Computed properties of ZnCoTe2 (Pmmm)

ZnCoTe2 was derived from CdMnTe2 (P4/mmm) by replacing Cd by Zn, then replacing Mn by Co.

Method
PBEsol: plane-wave DFT (VASP), gave the structure
MACE-MPA-0: machine-learned potential, relaxed for itself

Computing times, on virtual CPUs of a shared server
Method | k-points | One run
PBEsol (VASP) | 10×6×6 | 3.2 min on 4 CPUs
MACE-MPA-0 | n/a | under 1 s on 1 CPU
One run is the wall time to compute the 8-atom cell from scratch, at fixed geometry with those k-points, plus any analysis of its bands, orbitals and charges, which differs between methods.

To within 0.02 Å, the relaxed crystal has the higher symmetry P4/mmm. A machine-learned potential finds that this structure, once disturbed, distorts and gains at least 37 meV per atom. In a test of crystals so near a higher symmetry, about one in twenty had stopped over 1 meV per atom short of its minimum. Bulk ZnCoTe2 was computed with one antiparallel order, which can lower its symmetry. At its relaxed geometry under PBEsol, the parallel order ends about 15 meV per magnetic atom higher, and no other order was tried.

Structure
The crystal is orthorhombic (Pmmm). Its 8-atom cell in extended XYZ format, in Å:
8
Lattice="0 -3.8266 0 -5.4372 0 -3.8429 5.4372 0 -3.8429" pbc="T T T"
Co -2.719 -1.913 -1.921
Co 2.719 -1.913 -1.921
Zn 0 0 0
Zn 0 0 -3.843
Te -2.719 0 -3.843
Te 0 -1.913 -5.764
Te 2.719 0 -3.843
Te 0 -1.913 -1.921

Stability
At 0 K, MACE-MPA-0 finds a vibration that is very soft or unstable. In PBEsol it is unstable against its elements.

Properties
Property | PBEsol | MACE-MPA-0
Formation energy (eV/atom) | 0.082 | 0.074
Volume per atom (Å³) | 19.99 | 21.09
Bulk modulus (GPa) | n/a | 60

It has no band gap in PBEsol, and the states at the Fermi level are mainly Co d.